Relaxed structures: BeZn4Te5

In BeZn4Te5, one Zn atom in 16 (site 3 of 4) was replaced by Li, Ga or Bi. All runs used one cell of 40 atoms, in which the atoms and the lattice relaxed.

BeZn4Te5 (R3m), relaxed in r2SCAN+D3(BJ):
{"group": "R3m", "cell": {"a": 4.236, "c": 51.936}, "sites": [["Be", "3a", 0, 0, 0.4999], ["Te", "3a", 0, 0, 0.0516], ["Te", "3a", 0, 0, 0.2487], ["Te", "3a", 0, 0, 0.453], ["Te", "3a", 0, 0, 0.6502], ["Te", "3a", 0, 0, 0.847], ["Zn", "3a", 0, 0, 0.102], ["Zn", "3a", 0, 0, 0.2992], ["Zn", "3a", 0, 0, 0.7006], ["Zn", "3a", 0, 0, 0.8977]]}

Li substituting for Zn (site 3 of 4) in BeZn4Te5 (R3m), 1 in 16, relaxed in r2SCAN:
{"group": "R3m", "cell": {"a": 8.497, "c": 52.503}, "sites": [["Be", "3a", 0, 0, 0.4996], ["Be", "9b", 0.1686, 0.3371, 0.8337], ["Li", "3a", 0, 0, 0.1039], ["Te", "3a", 0, 0, 0.1543], ["Te", "3a", 0, 0, 0.3488], ["Te", "3a", 0, 0, 0.5465], ["Te", "3a", 0, 0, 0.7515], ["Te", "3a", 0, 0, 0.9489], ["Te", "9b", 0, 0.5, 0.1526], ["Te", "9b", 0.0001, 0.5001, 0.3498], ["Te", "9b", 0.0017, 0.5009, 0.7506], ["Te", "9b", 0.0022, 0.5011, 0.5472], ["Te", "9b", 0.1672, 0.3344, 0.2814], ["Zn", "3a", 0, 0, 0.2988], ["Zn", "3a", 0, 0, 0.7014], ["Zn", "3a", 0, 0, 0.8988], ["Zn", "9b", 0.001, 0.5005, 0.2998], ["Zn", "9b", 0.0061, 0.5031, 0.1018], ["Zn", "9b", 0.1668, 0.3335, 0.2311], ["Zn", "9b", 0.1683, 0.3366, 0.0345]]}

Li substituting for Zn (site 3 of 4) in BeZn4Te5 (R3m), 1 in 16, relaxed in PBEsol:
{"group": "R3m", "cell": {"a": 8.423, "c": 52.097}, "sites": [["Be", "3a", 0, 0, 0.4995], ["Be", "9b", 0.168, 0.3361, 0.8335], ["Li", "3a", 0, 0, 0.1043], ["Te", "3a", 0, 0, 0.1546], ["Te", "3a", 0, 0, 0.3488], ["Te", "3a", 0, 0, 0.5463], ["Te", "3a", 0, 0, 0.7516], ["Te", "3a", 0, 0, 0.9489], ["Te", "9b", 0.0001, 0.5001, 0.3499], ["Te", "9b", 0.0025, 0.5013, 0.547], ["Te", "9b", 0.004, 0.502, 0.7508], ["Te", "9b", 0.1667, 0.3334, 0.486], ["Te", "9b", 0.1672, 0.3344, 0.2813], ["Zn", "3a", 0, 0, 0.2988], ["Zn", "3a", 0, 0, 0.7016], ["Zn", "3a", 0, 0, 0.8988], ["Zn", "9b", 0.0012, 0.5006, 0.2998], ["Zn", "9b", 0.0067, 0.5033, 0.1018], ["Zn", "9b", 0.1667, 0.3334, 0.231], ["Zn", "9b", 0.1683, 0.3366, 0.0346]]}

Li substituting for Zn (site 3 of 4) in BeZn4Te5 (R3m), 1 in 16, relaxed in r2SCAN+D3(BJ):
{"group": "R3m", "cell": {"a": 8.441, "c": 52.19}, "sites": [["Be", "3a", 0, 0, 0.4996], ["Be", "9b", 0.1684, 0.3368, 0.8336], ["Li", "3a", 0, 0, 0.104], ["Te", "3a", 0, 0, 0.1542], ["Te", "3a", 0, 0, 0.3488], ["Te", "3a", 0, 0, 0.5465], ["Te", "3a", 0, 0, 0.7515], ["Te", "3a", 0, 0, 0.9489], ["Te", "9b", 0.0001, 0.5001, 0.3498], ["Te", "9b", 0.0022, 0.5011, 0.5471], ["Te", "9b", 0.0029, 0.5015, 0.7507], ["Te", "9b", 0.1667, 0.3334, 0.4859], ["Te", "9b", 0.1672, 0.3344, 0.2814], ["Zn", "3a", 0, 0, 0.2988], ["Zn", "3a", 0, 0, 0.7015], ["Zn", "3a", 0, 0, 0.8988], ["Zn", "9b", 0.0011, 0.5005, 0.2998], ["Zn", "9b", 0.0062, 0.5031, 0.1019], ["Zn", "9b", 0.1667, 0.3335, 0.2311], ["Zn", "9b", 0.1683, 0.3365, 0.0346]]}

Ga substituting for Zn (site 3 of 4) in BeZn4Te5 (R3m), 1 in 16, spin-polarized, relaxed in r2SCAN:
{"group": "R3m", "cell": {"a": 8.543, "c": 52.527}, "sites": [["Be", "3a", 0, 0, 0.5002], ["Be", "9b", 0.0015, 0.5007, 0.5011], ["Ga", "3a", 0, 0, 0.1027], ["Te", "3a", 0, 0, 0.1561], ["Te", "3a", 0, 0, 0.3483], ["Te", "3a", 0, 0, 0.5467], ["Te", "3a", 0, 0, 0.7513], ["Te", "3a", 0, 0, 0.9492], ["Te", "9b", 0.0009, 0.5004, 0.3498], ["Te", "9b", 0.0022, 0.5011, 0.5475], ["Te", "9b", 0.1667, 0.3335, 0.4863], ["Te", "9b", 0.1673, 0.3347, 0.2814], ["Te", "9b", 0.1721, 0.3442, 0.0834], ["Zn", "3a", 0, 0, 0.2982], ["Zn", "3a", 0, 0, 0.7009], ["Zn", "3a", 0, 0, 0.899], ["Zn", "9b", 0.0012, 0.5006, 0.2994], ["Zn", "9b", 0.167, 0.334, 0.2312], ["Zn", "9b", 0.1672, 0.3343, 0.4358], ["Zn", "9b", 0.1681, 0.3362, 0.0332]]}

Ga substituting for Zn (site 3 of 4) in BeZn4Te5 (R3m), 1 in 16, spin-polarized, relaxed in PBEsol:
{"group": "R3m", "cell": {"a": 8.473, "c": 52.091}, "sites": [["Be", "3a", 0, 0, 0.4999], ["Be", "9b", 0.1676, 0.3353, 0.8325], ["Ga", "3a", 0, 0, 0.8972], ["Te", "3a", 0, 0, 0.0509], ["Te", "3a", 0, 0, 0.2486], ["Te", "3a", 0, 0, 0.4534], ["Te", "3a", 0, 0, 0.6517], ["Te", "3a", 0, 0, 0.8438], ["Te", "9b", 0.0002, 0.5001, 0.8468], ["Te", "9b", 0.0015, 0.5007, 0.052], ["Te", "9b", 0.011, 0.5055, 0.2498], ["Te", "9b", 0.1672, 0.3343, 0.9835], ["Te", "9b", 0.1677, 0.3355, 0.786], ["Zn", "3a", 0, 0, 0.101], ["Zn", "3a", 0, 0, 0.299], ["Zn", "3a", 0, 0, 0.7019], ["Zn", "9b", 0.0007, 0.5003, 0.1023], ["Zn", "9b", 0.0014, 0.5007, 0.8973], ["Zn", "9b", 0.0028, 0.5014, 0.3001], ["Zn", "9b", 0.1673, 0.3346, 0.0339]]}

Ga substituting for Zn (site 3 of 4) in BeZn4Te5 (R3m), 1 in 16, spin-polarized, relaxed in r2SCAN+D3(BJ):
{"group": "R3m", "cell": {"a": 8.487, "c": 52.22}, "sites": [["Be", "3a", 0, 0, 0.5001], ["Be", "9b", 0.0017, 0.5008, 0.501], ["Ga", "3a", 0, 0, 0.1027], ["Te", "3a", 0, 0, 0.1561], ["Te", "3a", 0, 0, 0.3482], ["Te", "3a", 0, 0, 0.5467], ["Te", "3a", 0, 0, 0.7513], ["Te", "3a", 0, 0, 0.9492], ["Te", "9b", 0.001, 0.5005, 0.3498], ["Te", "9b", 0.0023, 0.5011, 0.5475], ["Te", "9b", 0.1668, 0.3335, 0.4864], ["Te", "9b", 0.1674, 0.3348, 0.2814], ["Te", "9b", 0.172, 0.3439, 0.0835], ["Zn", "3a", 0, 0, 0.2981], ["Zn", "3a", 0, 0, 0.701], ["Zn", "3a", 0, 0, 0.8991], ["Zn", "9b", 0.0013, 0.5007, 0.2994], ["Zn", "9b", 0.167, 0.334, 0.2311], ["Zn", "9b", 0.1672, 0.3344, 0.4359], ["Zn", "9b", 0.1681, 0.3362, 0.0332]]}

Bi substituting for Zn (site 3 of 4) in BeZn4Te5 (R3m), 1 in 16, spin-polarized, relaxed in r2SCAN:
{"group": "R3m", "cell": {"a": 8.601, "c": 52.872}, "sites": [["Be", "3a", 0, 0, 0.4995], ["Be", "9b", 0.0042, 0.5021, 0.4975], ["Bi", "3a", 0, 0, 0.9053], ["Te", "3a", 0, 0, 0.0497], ["Te", "3a", 0, 0, 0.2482], ["Te", "3a", 0, 0, 0.4531], ["Te", "3a", 0, 0, 0.6543], ["Te", "3a", 0, 0, 0.8411], ["Te", "9b", 0.0003, 0.5002, 0.846], ["Te", "9b", 0.0037, 0.5019, 0.052], ["Te", "9b", 0.0463, 0.5232, 0.252], ["Te", "9b", 0.1677, 0.3353, 0.9833], ["Te", "9b", 0.1689, 0.3379, 0.7846], ["Zn", "3a", 0, 0, 0.0996], ["Zn", "3a", 0, 0, 0.2988], ["Zn", "3a", 0, 0, 0.7038], ["Zn", "9b", 0.0013, 0.5007, 0.1021], ["Zn", "9b", 0.0059, 0.5029, 0.8957], ["Zn", "9b", 0.0075, 0.5037, 0.302], ["Zn", "9b", 0.1678, 0.3356, 0.0337]]}

Bi substituting for Zn (site 3 of 4) in BeZn4Te5 (R3m), 1 in 16, spin-polarized, relaxed in PBEsol:
{"group": "R3m", "cell": {"a": 8.519, "c": 52.48}, "sites": [["Be", "3a", 0, 0, 0.4996], ["Be", "9b", 0.0017, 0.5008, 0.4976], ["Bi", "3a", 0, 0, 0.9035], ["Te", "3a", 0, 0, 0.0496], ["Te", "3a", 0, 0, 0.2482], ["Te", "3a", 0, 0, 0.4533], ["Te", "3a", 0, 0, 0.6544], ["Te", "3a", 0, 0, 0.8406], ["Te", "9b", 0.0007, 0.5003, 0.8458], ["Te", "9b", 0.004, 0.502, 0.0522], ["Te", "9b", 0.0467, 0.5233, 0.2521], ["Te", "9b", 0.1678, 0.3356, 0.9834], ["Te", "9b", 0.1691, 0.3383, 0.7848], ["Zn", "3a", 0, 0, 0.0995], ["Zn", "3a", 0, 0, 0.2987], ["Zn", "3a", 0, 0, 0.704], ["Zn", "9b", 0.0013, 0.5006, 0.1023], ["Zn", "9b", 0.0064, 0.5032, 0.8956], ["Zn", "9b", 0.0071, 0.5035, 0.302], ["Zn", "9b", 0.168, 0.336, 0.0337]]}

Bi substituting for Zn (site 3 of 4) in BeZn4Te5 (R3m), 1 in 16, spin-polarized, relaxed in r2SCAN+D3(BJ):
{"group": "R3m", "cell": {"a": 8.543, "c": 52.562}, "sites": [["Be", "3a", 0, 0, 0.5004], ["Be", "9b", 0.1686, 0.3372, 0.8358], ["Bi", "3a", 0, 0, 0.0948], ["Te", "3a", 0, 0, 0.159], ["Te", "3a", 0, 0, 0.3455], ["Te", "3a", 0, 0, 0.5468], ["Te", "3a", 0, 0, 0.7518], ["Te", "3a", 0, 0, 0.9505], ["Te", "9b", 0.002, 0.501, 0.3501], ["Te", "9b", 0.0049, 0.5024, 0.5487], ["Te", "9b", 0.1669, 0.3338, 0.4874], ["Te", "9b", 0.1687, 0.3375, 0.2813], ["Te", "9b", 0.1902, 0.3803, 0.0813], ["Zn", "3a", 0, 0, 0.2959], ["Zn", "3a", 0, 0, 0.7013], ["Zn", "3a", 0, 0, 0.9006], ["Zn", "9b", 0.0025, 0.5012, 0.2998], ["Zn", "9b", 0.1674, 0.3347, 0.2312], ["Zn", "9b", 0.1697, 0.3393, 0.4377], ["Zn", "9b", 0.1706, 0.3411, 0.0314]]}
